Trigonal Ni2SnPbO6 from first principles

This crystal was built from NiSnO3 (R-3) by replacing 50% of the Sn by Pb in an ordered pattern.

Method
Structure relaxed by r2SCAN in a DFT program. Relaxed separately: the hybrid HSE06 and PBEsol.

Computing times, on virtual CPUs of a shared AMD EPYC server
Method | k-points | One run
r2SCAN | 8×8×8 | 4.1 min on 1 CPU
PBEsol | 8×8×8 | 2.5 min on 1 CPU
r2SCAN+rVV10 | 8×8×8 | 2.4 min on 1 CPU
HSE06 | 3×3×3 | 96 s on 1 CPU
HISS | 3×3×3 | 2.1 min on 1 CPU
PBEsol+DMFT (w2dynamics) | 8×8×8 | not given
One run is the wall time to compute the 10-atom cell from scratch, at fixed geometry with those k-points, plus any analysis of its bands, orbitals and charges, which differs between methods. Semilocal runs correct the energies, forces and stresses of HSE06 and HISS for a coarse k-mesh, and a single run's time leaves them out. DMFT's k-points and times are for primitive cells, which can have fewer atoms, and one run covers its bands and all the iterations of its loop.

Spin-orbit coupling is left out of the properties listed below, though the crystal holds Pb. The HSE06 k-mesh is coarse, which can put its gap about 0.05 eV off. Bulk Ni2SnPbO6 was computed with parallel spins. At its relaxed geometry under PBEsol, the lower of two antiparallel starts ends within 15 meV per magnetic atom, so the true order is left open.

Structure
The crystal is trigonal (R3). Its primitive cell in POSCAR format:
Ni2SnPbO6
1.0
2.6641 -1.5381 4.6679
0 3.0763 4.6679
-2.6641 -1.5381 4.6679
O Ni Pb Sn
6 2 1 1
Direct
0.0618 0.4501 0.7468
0.972 0.5511 0.2267
0.4501 0.7468 0.0618
0.5511 0.2267 0.972
0.7468 0.0618 0.4501
0.2267 0.972 0.5511
0.8494 0.8494 0.8494
0.1478 0.1478 0.1478
0.6376 0.6376 0.6376
0.3565 0.3565 0.3565

Stability
At 0 K, r2SCAN finds no imaginary vibration at the zone centre.

Properties
Band gap (eV): r2SCAN gives 0.40, HSE06 gives 2.08, PBEsol gives 0.00
Formation energy (eV/atom): r2SCAN gives −1.273, HSE06 gives −1.280, PBEsol gives −1.000
Spin moment per atom (μB): r2SCAN gives 0.40, HSE06 gives 0.40, PBEsol gives 0.40
Volume per atom (Å³): r2SCAN gives 11.48, HSE06 gives 11.47, PBEsol gives 11.38

In r2SCAN the valence edge is mainly O p and Ni d. The hybrid HISS in a DFT program disagrees on the band gap, giving 3.20 eV. Dynamical mean-field theory (PBEsol+DMFT in w2dynamics; U = 8.9 eV and J = 0.93 eV on Ni d; a static U of 8 eV on O p) describes the paramagnet at 600 K. Such results depend on U and J, and a gap is typically 0.6 eV off. The paramagnet is an insulator, whose gap is set by a wide band with few states. It has a gap of about 1.7 eV and unscreened d moments of up to 1.9 μB.